Relaxed structures: Ba2RuO2Se2

Films of Ba2RuO2Se2 with (010) faces were cut to different thicknesses. Each has the bulk's composition, and bare surfaces. Indices refer to the conventional cell of the ordered crystal (C2/m). The in-plane lattice was held at the bulk's, and all atoms relaxed.

The (010) surface of Ba2RuO2Se2 (C2/m), 4.0 Å film, spin-polarized, relaxed in r2SCAN:
14
Lattice="10.7183 -0.0301 0 -0.6523 7.1996 0 0 0 15.0054" pbc="T T F"
O 3.339 2.82 6.38
O 6.727 4.349 6.38
Ba 3.104 0.279 6.628
Ba 6.962 6.891 6.628
Se 10.158 1.753 6.759
Ru 5.033 3.585 6.753
Se -0.092 5.417 6.759
Se 5.593 1.802 8.246
Se 4.473 5.368 8.246
Ru 0 0 8.252
Ba 1.929 3.306 8.377
Ba 8.137 3.864 8.377
O 1.694 0.765 8.625
O 8.372 6.405 8.625

The (010) surface of Ba2RuO2Se2 (C2/m), 4.0 Å film, spin-polarized, relaxed in PBEsol:
14
Lattice="10.572 0 0 -0.6237 7.0273 0 0 0 15.0054" pbc="T T F"
O 3.284 2.774 6.379
O 6.664 4.253 6.379
Ba 3.044 0.265 6.616
Ba 6.904 6.763 6.616
Se 10.061 1.786 6.745
Se -0.113 5.241 6.745
Ru 4.974 3.514 6.778
Ru 0 0 8.227
Se 5.485 1.728 8.26
Se 4.463 5.3 8.26
Ba 1.93 3.249 8.39
Ba 8.018 3.778 8.39
O 1.69 0.739 8.627
O 8.258 6.288 8.627

The (010) surface of Ba2RuO2Se2 (C2/m), 6.0 Å film, spin-polarized, relaxed in r2SCAN:
21
Lattice="10.7183 -0.0301 0 -0.6523 7.1996 0 0 0 17.0108" pbc="T T F"
Ba 2.653 0.516 6.256
Ba 7.413 6.653 6.256
Se 10.316 1.686 6.558
O 3.444 2.945 6.576
O 6.622 4.225 6.576
Se -0.25 5.483 6.558
Ru 5.033 3.585 7.249
Ru 0 0 8.505
O 1.855 0.623 8.505
Se 5.57 1.514 8.505
Ba 1.6 3.525 8.505
Ba 8.466 3.645 8.505
Se 4.496 5.655 8.505
O 8.211 6.546 8.505
Ru 5.033 3.585 9.762
O 3.444 2.945 10.435
O 6.622 4.225 10.435
Se 10.316 1.686 10.453
Se -0.25 5.483 10.453
Ba 2.653 0.516 10.755
Ba 7.413 6.653 10.755

The (010) surface of Ba2RuO2Se2 (C2/m), 6.0 Å film, spin-polarized, relaxed in PBEsol:
21
Lattice="10.572 0 0 -0.6237 7.0273 0 0 0 17.0108" pbc="T T F"
Ba 2.656 0.482 6.283
Ba 7.292 6.545 6.283
Se 10.211 1.673 6.563
O 3.376 2.891 6.577
O 6.572 4.136 6.577
Se -0.262 5.354 6.563
Ru 4.974 3.514 7.258
Ru 0 0 8.505
O 1.859 0.6 8.505
Se 5.534 1.456 8.505
Ba 1.605 3.451 8.505
Ba 8.343 3.577 8.505
Se 4.414 5.571 8.505
O 8.089 6.428 8.505
Ru 4.974 3.514 9.753
Se 10.211 1.673 10.447
O 3.376 2.891 10.434
O 6.572 4.136 10.434
Se -0.262 5.354 10.447
Ba 2.656 0.482 10.728
Ba 7.292 6.545 10.728

The (010) surface of Ba2RuO2Se2 (C2/m), 8.0 Å film, spin-polarized, relaxed in r2SCAN:
28
Lattice="10.7183 -0.0301 0 -0.6523 7.1996 0 0 0 19.0163" pbc="T T F"
O 3.488 2.784 6.218
O 6.578 4.385 6.218
Ba 2.915 0.286 6.404
Ba 7.151 6.883 6.404
Se 10.274 1.646 6.648
Se -0.208 5.523 6.648
Ru 5.033 3.585 6.794
Ba 1.762 3.347 8.349
Ba 8.304 3.823 8.349
Se 5.531 1.811 8.414
Se 4.535 5.358 8.414
Ru 0 0 8.469
O 1.84 0.626 8.546
O 8.226 6.544 8.546
O 3.193 2.959 10.47
Ru 5.033 3.585 10.548
O 6.873 4.21 10.47
Se 10.221 1.743 10.602
Se -0.155 5.426 10.602
Ba 3.271 0.238 10.667
Ba 6.795 6.931 10.667
Ru 0 0 12.222
Se 5.477 1.908 12.368
Se 4.589 5.261 12.368
Ba 2.118 3.298 12.612
Ba 7.948 3.871 12.612
O 1.545 0.801 12.798
O 8.521 6.369 12.798

The (010) surface of Ba2RuO2Se2 (C2/m), 8.0 Å film, spin-polarized, relaxed in PBEsol:
28
Lattice="10.572 0 0 -0.6237 7.0273 0 0 0 19.0163" pbc="T T F"
O 3.393 2.776 6.255
O 6.556 4.251 6.255
Ba 2.857 0.295 6.42
Ba 7.091 6.732 6.42
Se 10.165 1.639 6.644
Se -0.217 5.388 6.644
Ru 4.974 3.514 6.815
Se 5.457 1.778 8.445
Ba 1.738 3.298 8.355
Ba 8.21 3.729 8.355
Se 4.491 5.249 8.445
Ru 0 0 8.485
O 1.837 0.612 8.561
O 8.111 6.415 8.561
O 3.137 2.901 10.456
Ru 4.974 3.514 10.531
O 6.811 4.126 10.456
Se 10.089 1.735 10.572
Se -0.14 5.292 10.572
Ba 3.236 0.215 10.662
Ba 6.712 6.812 10.662
Ru 0 0 12.201
Se 5.381 1.874 12.372
Se 4.567 5.153 12.372
Ba 2.117 3.219 12.596
Ba 7.831 3.809 12.596
O 1.582 0.737 12.761
O 8.367 6.29 12.761

The (010) surface of Ba2RuO2Se2 (C2/m), 10.0 Å film, spin-polarized, relaxed in r2SCAN:
35
Lattice="10.7183 -0.0301 0 -0.6523 7.1996 0 0 0 21.0217" pbc="T T F"
Ba 2.663 0.433 6.21
O 3.508 2.894 6.194
O 6.558 4.275 6.194
Ba 7.403 6.737 6.21
Se 10.284 1.688 6.591
Se -0.218 5.481 6.591
Ru 5.033 3.585 6.841
O 1.828 0.685 8.44
Ba 1.681 3.411 8.444
Ba 8.385 3.758 8.444
O 8.238 6.484 8.44
Ru 0 0 8.459
Se 5.575 1.868 8.541
Se 4.491 5.301 8.541
Ba 3.222 0.301 10.511
Se 10.156 1.63 10.511
O 3.209 2.962 10.511
Ru 5.033 3.585 10.511
O 6.857 4.208 10.511
Se -0.09 5.54 10.511
Ba 6.844 6.869 10.511
Se 5.575 1.868 12.481
Se 4.491 5.301 12.481
Ru 0 0 12.563
O 1.828 0.685 12.582
Ba 1.681 3.411 12.577
Ba 8.385 3.758 12.577
O 8.238 6.484 12.582
Ru 5.033 3.585 14.181
Se 10.284 1.688 14.431
Se -0.218 5.481 14.431
Ba 2.663 0.433 14.812
O 3.508 2.894 14.828
O 6.558 4.275 14.828
Ba 7.403 6.737 14.812

The (010) surface of Ba2RuO2Se2 (C2/m), 10.0 Å film, spin-polarized, relaxed in PBEsol:
35
Lattice="10.572 0 0 -0.6237 7.0273 0 0 0 21.0217" pbc="T T F"
Ba 2.602 0.433 6.222
O 3.428 2.873 6.219
O 6.521 4.154 6.219
Ba 7.346 6.595 6.222
Se 10.169 1.689 6.609
Se -0.221 5.338 6.609
Ru 4.974 3.514 6.872
Ru 0 0 8.47
O 1.836 0.685 8.452
Se 5.46 1.821 8.533
Ba 1.663 3.355 8.455
Ba 8.285 3.673 8.455
Se 4.489 5.206 8.533
O 8.112 6.342 8.452
Ba 3.158 0.29 10.511
Se 10.041 1.61 10.511
O 3.149 2.92 10.511
Ru 4.974 3.514 10.511
O 6.8 4.108 10.511
Se -0.093 5.417 10.511
Ba 6.79 6.737 10.511
Se 5.46 1.821 12.489
Se 4.489 5.206 12.489
Ru 0 0 12.552
O 1.836 0.685 12.57
Ba 1.663 3.355 12.567
Ba 8.285 3.673 12.567
O 8.112 6.342 12.57
Ru 4.974 3.514 14.15
Se 10.169 1.689 14.413
Se -0.221 5.338 14.413
Ba 2.602 0.433 14.799
O 3.428 2.873 14.803
O 6.521 4.154 14.803
Ba 7.346 6.595 14.799
